ZrNbCGe (P-3m1)

The starting structure is a calculated one from the Open Quantum Materials Database.

We optimised the atoms and lattice with plane-wave r2SCAN in our DFT code, keeping the symmetry. We then ran the hybrid HSE06 (our DFT code) on the result. For comparison we relaxed it with PBEsol (our DFT code) and the machine-learned potential PET-OMat-S.

Computing times, on virtual CPUs of a shared AMD EPYC server
Method | k-points | One run
r2SCAN (our DFT code) | 13×13×3 | 37 s on 1 CPU
r2SCAN (VASP) | 13×13×3 | not given
PBEsol (our DFT code) | 13×13×3 | 33 s on 1 CPU
r2SCAN+rVV10 (our DFT code) | 13×13×3 | 55 s on 2 CPUs
SCAN+rVV10 (VASP) | 13×13×3 | not given
HSE06 (our DFT code) | 12×12×3 | 28 s on 8 CPUs
PET-OMat-S | n/a | under 1 s on 1 CPU
One run is the wall time to compute the 8-atom cell from scratch, at fixed geometry with those k-points, plus any analysis of its bands, orbitals and charges, which differs between methods.

The formation energy's elemental references include diamond-cubic C. HSE06 tends to make a metal's bands too wide and its moments too large, so a GGA is often nearer to measurement. The density of states is a broadened average over interpolated bands, and can be 20% or more from the value at the Fermi level itself.

Property | r2SCAN | HSE06 | PBEsol | PET-OMat-S
Formation energy (eV/atom) | −0.775 | n/a | −0.767 | −0.722
Volume per atom (Å³) | 15.43 | n/a | 15.06 | 15.53
Bulk modulus (GPa) | n/a | n/a | 180 | 168
Density of states at E_F (states/eV per atom) | 0.37 | 0.30 | 0.37 | n/a
Shear modulus (GPa) | n/a | n/a | 104 | 109
Debye temperature from elasticity (K) | n/a | n/a | 503 | 515
Highest phonon at Γ (cm⁻¹) | n/a | n/a | 623 | 579

It has no band gap in r2SCAN, and the states at the Fermi level are mainly Nb d and Zr d. It has none in HSE06 either.

At 0 K, PBEsol finds no imaginary vibration at the zone centre.

The crystal is trigonal (P-3m1). Its primitive cell in POSCAR format:
ZrNbCGe
1.0
1.6488 -2.8558 0
1.6488 2.8558 0
0 0 13.1044
C Ge Zr Nb
2 2 2 2
Direct
0 0 0
0 0 0.5
0.6667 0.3333 0.7389
0.3333 0.6667 0.2611
0.6667 0.3333 0.0986
0.3333 0.6667 0.9014
0.6667 0.3333 0.413
0.3333 0.6667 0.587